Relaxed structures: TiSe

Films of TiSe with (10-10) faces were cut to different thicknesses. Each has the bulk's composition, and bare surfaces. The in-plane lattice was held at the bulk's, and all atoms relaxed.

The (10-10) surface of TiSe (P63/mmc), 5.8 Å film, relaxed in PBEsol:
8
Lattice="6.7543 0 0 0 3.3576 0 0 0 17.8462" pbc="T T F"
Se 1.689 0 6.486
Ti 0.22 1.679 7.769
Ti 3.157 1.679 7.769
Se 5.066 0 8.034
Se 1.689 1.679 9.812
Ti 3.598 0 10.077
Ti 6.534 0 10.077
Se 5.066 1.679 11.36

The (10-10) surface of TiSe (P63/mmc), 8.7 Å film, relaxed in PBEsol:
12
Lattice="6.7543 0 0 0 3.3576 0 0 0 20.754" pbc="T T F"
Se 1.689 0 6.484
Ti 0.148 1.679 7.702
Ti 3.229 1.679 7.702
Se 5.066 0 8.264
Se 1.689 1.679 9.563
Ti 0 0 10.377
Ti 3.377 0 10.377
Se 5.066 1.679 11.191
Se 1.689 0 12.49
Ti 3.526 1.679 13.052
Ti 6.606 1.679 13.052
Se 5.066 0 14.27

The (10-10) surface of TiSe (P63/mmc), 11.6 Å film, relaxed in PBEsol:
16
Lattice="6.7543 0 0 0 3.3576 0 0 0 23.6617" pbc="T T F"
Se 1.689 0 6.415
Ti 0.144 1.679 7.63
Ti 3.233 1.679 7.63
Se 5.066 0 8.269
Se 1.689 1.679 9.504
Ti 3.414 0 10.313
Ti 6.717 0 10.313
Se 5.066 1.679 11.34
Se 1.689 0 12.321
Ti 0.037 1.679 13.349
Ti 3.34 1.679 13.349
Se 5.066 0 14.157
Se 1.689 1.679 15.392
Ti 3.521 0 16.032
Ti 6.61 0 16.032
Se 5.066 1.679 17.247
